Crystal record: Hg7S2Te5 (R3m)

Hg7S2Te5 was derived from Zn7S2Te5 (R3m; itself made from ZnTe by substitution) by replacing Zn by Hg.

Structure relaxed by r2SCAN in a DFT program. Relaxed separately: PBEsol.

Computing times, on virtual CPUs of a shared AMD EPYC server
Method | k-points | One run
r2SCAN | 7×7×7 | 3.2 min on 4 CPUs
PBEsol | 7×7×7 | 3.8 min on 2 CPUs
HSE06 | 4×4×4 | 96 s on 8 CPUs
One run is the wall time to compute the 14-atom cell from scratch, at fixed geometry with those k-points, plus any analysis of its bands, orbitals and charges, which differs between methods.

The formation energy's elemental references include the S8 molecule. For the thermal conductivity, force constants were fitted to randomly displaced supercells, with k-meshes of their own, for the phonons' Boltzmann equation with three-phonon, four-phonon and isotope scattering. The crystal is perfect, ordered and at its 0 K volume, and conduction and scattering by electrons are left out. With PBEsol, half of about 90 measured crystals came within a fifth and nine in ten within a factor of 1.7, not counting the softest and most anharmonic, for which no value is given. Heat that tunnels between modes is added, by Wigner's formula. Where a gap was too narrow for Born charges, long-range dipole forces are left out, which in tests changed a value by up to about 10%. Where vibrations are sensitive to thermal motion, as here, PBEsol has typically come out a sixth too low. A random alloy can conduct several times less than an ordered one, and tens of times less if its masses differ widely.

The crystal is trigonal, R3m (No. 160, hexagonal axes), with a = 4.523 Å, c = 77.534 Å. Its sites are S 3a (0, 0, 0.1057), 3a (0, 0, 0.6807); Hg 3a (0, 0, 0.6478), 3a (0, 0, 0.9312), 3a (0, 0, 0.2145), 3a (0, 0, 0.4978), 3a (0, 0, 0.7808), 3a (0, 0, 0.0727), 3a (0, 0, 0.3561); Te 3a (0, 0, 0.9675), 3a (0, 0, 0.2508), 3a (0, 0, 0.5342), 3a (0, 0, 0.8176), 3a (0, 0, 0.3926).

At 0 K, r2SCAN finds no imaginary vibration at the zone centre, though the machine-learned potential PET-MAD-S 1.6 finds a vibration that is very soft or unstable.

Property | r2SCAN | PBEsol
Formation energy (eV/atom) | −0.173 | −0.130
Volume per atom (Å³) | 32.71 | 31.79
Mean lattice thermal conductivity at 300 K (W/(m K)) | n/a | 0.48
Bulk modulus (GPa) | n/a | 45

It has no band gap in r2SCAN.